Relaxed structures: Fe4GaAl3

The amount of Zn in Fe4GaAl3 was varied, by putting it in place of one Fe atom (next to 6 Al and 2 Ga) in cells of 32, 16 and 8 atoms. In each cell the atoms and the lattice relaxed.

Fe4GaAl3 (Pmmm), spin-polarized, relaxed in WC (SIESTA):
{"group": "Pmmm", "cell": {"a": 2.87, "b": 4.038, "c": 8.078}, "sites": [["Al", "1h", 0.5, 0.5, 0.5], ["Al", "2s", 0.5, 0, 0.2547], ["Fe", "1a", 0, 0, 0], ["Fe", "1c", 0, 0, 0.5], ["Fe", "2r", 0, 0.5, 0.2463], ["Ga", "1f", 0.5, 0.5, 0]]}

Zn substituting for Fe (next to 6 Al and 2 Ga) in Fe4GaAl3 (Pmmm), 6.25% Zn, spin-polarized, relaxed in PBEsol (our DFT code):
32
Lattice="-5.7122 4.0386 0.0017 5.7122 4.0386 0.0017 0 -4.042 -8.0907" pbc="T T T"
Ga -1.443 2.002 -8.087
Ga 1.443 2.002 -8.087
Fe -2.949 2.019 -6.1
Fe 0 2.02 -6.11
Fe 2.949 2.019 -6.1
Zn 0 -2.015 -6.041
Al -1.483 0.097 -6.049
Al 1.483 0.097 -6.049
Al -1.48 3.941 -6.043
Al 1.48 3.941 -6.043
Fe -2.856 -0.001 -4.052
Fe 0 -0.013 -4.064
Fe 2.856 -0.001 -4.052
Al -1.428 2.02 -4.054
Al 1.428 2.02 -4.054
Fe 0 4.053 -4.062
Al -4.22 2.018 -3.974
Al 4.22 2.018 -3.974
Al -1.438 0.005 -2.074
Al 1.438 0.005 -2.074
Al -1.432 4.033 -2.063
Al 1.432 4.033 -2.063
Fe -2.86 2.019 -2.001
Fe 0 2.014 -1.983
Fe 2.86 2.019 -2.001
Fe 0 6.064 -2.01
Ga -1.459 2.022 -0.06
Ga 1.459 2.022 -0.06
Fe -2.869 4.034 -0.016
Fe 0 4.037 -0.013
Fe 2.869 4.034 -0.016
Fe 0 8.059 -0.028

Zn substituting for Fe (next to 6 Al and 2 Ga) in Fe4GaAl3 (Pmmm), 12.5% Zn, spin-polarized, relaxed in PBEsol (our DFT code):
16
Lattice="-2.8901 4.0356 0 -2.8901 -4.0356 0 2.8901 0 8.0785" pbc="T T T"
Fe -2.89 -3.993 0.003
Fe -2.89 -0.043 0.003
Zn -2.89 -2.018 2.039
Al -4.335 0 2.038
Al -1.445 0 2.038
Fe -2.89 2.018 1.995
Fe -2.89 -0.036 4.018
Fe 0 0.036 4.018
Al -1.354 -2.018 4.108
Al -1.536 2.018 4.108
Al -1.445 0 6.027
Al 1.445 0 6.027
Fe 0 2.018 5.995
Fe 0 -2.018 6.161
Ga -1.361 2.018 8.023
Ga 1.361 2.018 8.023

Zn substituting for Fe (next to 6 Al and 2 Ga) in Fe4GaAl3 (Pmmm), 25% Zn, spin-polarized, relaxed in PBEsol (our DFT code):
8
Lattice="2.9422 0 0 0 4.0512 0 0 0 8.1182" pbc="T T T"
Fe 0 0 0.049
Al 1.471 0 2.024
Zn 0 2.026 2.053
Fe 0 0 3.975
Al 1.471 2.026 4.221
Al 1.471 0 6.059
Fe 0 2.026 6.102
Ga 1.471 2.026 7.99

Zn substituting for Fe (next to 6 Al and 2 Ga) in Fe4GaAl3 (Pmmm), 25% Zn, spin-polarized, relaxed in WC (SIESTA):
8
Lattice="2.9508 0 0 0 4.0692 0 0 0 8.1445" pbc="T T T"
Fe 0 0 0.049
Al 1.475 0 2.033
Zn 0 2.035 2.064
Fe 0 0 3.987
Al 1.475 2.035 4.225
Al 1.475 0 6.075
Fe 0 2.035 6.123
Ga 1.475 2.035 8.022
